Relaxed structures: MnNi2Si

In MnNi2Si, every Mn atom was replaced by V or Re. Each began in the structure of MnNi2Si, and the atoms and the lattice relaxed within its symmetry.

MnNi2Si (Fm-3m), spin-polarized, relaxed in PBEsol (GPAW):
{"group": "Fm-3m", "cell": {"a": 5.629}, "sites": [["Mn", "4a", 0, 0, 0], ["Ni", "8c", 0.25, 0.25, 0.25], ["Si", "4b", 0, 0, 0.5]]}

ReNi2Si (Fm-3m), held on the lattice of MnNi2Si, spin-polarized, relaxed in PBEsol (GPAW):
{"group": "Fm-3m", "cell": {"a": 5.629}, "sites": [["Ni", "8c", 0.25, 0.25, 0.25], ["Re", "4a", 0, 0, 0], ["Si", "4b", 0, 0, 0.5]]}
